Relaxed structures: BaSr2Ti3O9

One point defect at a time was put into BaSr2Ti3O9: O vacancy (site 1 of 2); O vacancy (site 2 of 2); Ti vacancy (site 1 of 2). The perfect cell has 30 atoms. Its lattice was held, and the atoms relaxed.

A neutral O vacancy (site 1 of 2) in BaSr2Ti3O9 (P-3m1), 30-atom cell, relaxed in PBEsol:
29
Lattice="5.5429 0 0 -2.7715 4.8003 0 0 0 13.565" pbc="T T T"
O 1.435 0.794 1.089
Sr -0.006 3.204 1.119
O 2.802 3.16 1.089
Ti 2.681 1.653 2.361
O -1.319 2.349 3.266
O 0.078 4.769 3.266
O 1.435 2.372 3.447
Ba -2.755 4.791 3.425
Ti -0.023 3.213 4.576
O -1.399 4.008 5.621
O -0.032 1.635 5.662
Sr 2.763 1.605 5.746
O 1.339 4.011 5.662
Ti 5.522 0.012 6.792
O 1.385 0.819 7.897
O 4.133 0.814 7.884
Sr -0.009 3.206 7.891
O 2.755 3.191 7.897
Ti 2.785 1.592 9.019
Ba -2.769 4.799 10.125
O -1.341 2.389 10.175
O 0.032 4.767 10.175
O 1.431 2.374 10.293
Ti 0.02 3.188 11.265
Sr 2.778 1.596 12.374
O -1.42 4.02 12.39
O -0.123 1.638 12.592
O 1.291 4.088 12.592
Ti -2.672 4.743 13.457

A neutral O vacancy (site 2 of 2) in BaSr2Ti3O9 (P-3m1), 30-atom cell, relaxed in PBEsol:
{"group": "C2/m", "cell": {"a": 9.601, "b": 5.543, "c": 13.565, "beta": 90.0}, "sites": [["Ba", "2a", 0, 0, 0], ["Ba", "2c", 0, 0, 0.5], ["O", "2b", 0, 0.5, 0], ["O", "4e", 0.25, 0.25, 0], ["O", "4f", 0.25, 0.25, 0.5], ["O", "4i", 0.1712, 0, 0.6726], ["O", "4i", 0.1718, 0, 0.1729], ["O", "8j", 0.0763, 0.2569, 0.3384], ["O", "8j", 0.0799, 0.2514, 0.8315], ["Sr", "4i", 0.1653, 0.5, 0.6748], ["Sr", "4i", 0.1671, 0.5, 0.162], ["Ti", "4i", 0.0041, 0, 0.2468], ["Ti", "4i", 0.1645, 0.5, 0.9173], ["Ti", "4i", 0.1794, 0.5, 0.4077]]}

A neutral Ti vacancy (site 1 of 2) in BaSr2Ti3O9 (P-3m1), 30-atom cell, spin-polarized, relaxed in PBEsol:
29
Lattice="5.5429 0 0 -2.7715 4.8003 0 0 0 13.565" pbc="T T T"
O 1.339 0.773 0.996
O 4.204 0.773 0.996
O 2.771 3.254 0.996
Sr 0 3.2 1.276
Ba 0 0 3.288
O -1.283 2.459 3.459
O 1.283 2.459 3.459
O 0 4.682 3.459
Ti 0 3.2 4.673
Sr 2.771 1.6 5.59
O 0 1.596 5.729
O -1.39 4.002 5.729
O 1.39 4.002 5.729
Ti 0 0 6.836
O 1.399 0.807 7.889
O 4.144 0.807 7.889
O 2.771 3.185 7.889
Sr 0 3.2 7.956
Ti 2.771 1.6 9.069
O -1.382 2.402 10.117
O 1.382 2.402 10.117
O 0 4.796 10.117
Ba 0 0 10.168
Ti 0 3.2 11.336
O 0 1.623 12.361
O -1.365 3.989 12.361
O 1.365 3.989 12.361
Sr 2.771 1.6 12.614
Ti 0 0 13.543
